Crystal record: Mg3La3Pt2Pd (P-62m)

The starting structure is a calculated one from the Open Quantum Materials Database.

How was it computed?
Structure relaxed by r2SCAN in our DFT code. Also run on that structure: the hybrid HSE06 (our DFT code). Relaxed separately: PBEsol (our DFT code) and the machine-learned potential PET-MAD-S 1.6.

Computing times, on virtual CPUs of a shared AMD EPYC server
Method | k-points | One run
r2SCAN (our DFT code) | 5×5×8 | 61 s on 1 CPU
r2SCAN (VASP) | 5×5×8 | not given
PBEsol (our DFT code) | 5×5×8 | 39 s on 1 CPU
OFR2 (VASP) | 5×5×8 | not given
r2SCAN+SOC (our DFT code) | 5×5×8 | 76 s on 2 CPUs
HSE06 (our DFT code) | 5×5×8 | 57 s on 8 CPUs
HSEsol (our DFT code) | 5×5×8 | 66 s on 8 CPUs
PET-MAD-S 1.6 | n/a | under 1 s on 1 CPU
One run is the wall time to compute the 9-atom cell from scratch, at fixed geometry with those k-points, plus any analysis of its bands, orbitals and charges, which differs between methods.

HSE06 tends to make a metal's bands too wide and its moments too large, so a GGA is often nearer to measurement. The density of states is a broadened average over interpolated bands, and can be 20% or more from the value at the Fermi level itself.

Where are the atoms?
Hexagonal, P-62m (No. 189), with a = 7.710 Å, c = 4.142 Å
Mg 3g (0, 0.7652, 1/2)
Pd 1a (0, 0, 0)
La 3f (0, 0.4199, 0)
Pt 2d (1/3, 2/3, 1/2)

What is known of its stability?
At 0 K, PBEsol finds no imaginary vibration at the zone centre.

What does the calculation predict?
Formation energy (eV/atom): r2SCAN gives −0.867, PBEsol gives −0.787, PET-MAD-S 1.6 gives −0.883
Volume per atom (Å³): r2SCAN gives 23.69, PBEsol gives 22.87, PET-MAD-S 1.6 gives 23.75
Bulk modulus (GPa): PBEsol gives 75, PET-MAD-S 1.6 gives 61
Density of states at E_F (states/eV per atom): r2SCAN gives 0.72, HSE06 gives 0.62, PBEsol gives 0.72
Shear modulus (GPa): PBEsol gives 28, PET-MAD-S 1.6 gives 24
Debye temperature from elasticity (K): PBEsol gives 219, PET-MAD-S 1.6 gives 207
Highest phonon at Γ (cm⁻¹): PBEsol gives 271, PET-MAD-S 1.6 gives 253

It has no band gap in r2SCAN. It has none in HSE06 or HSEsol either.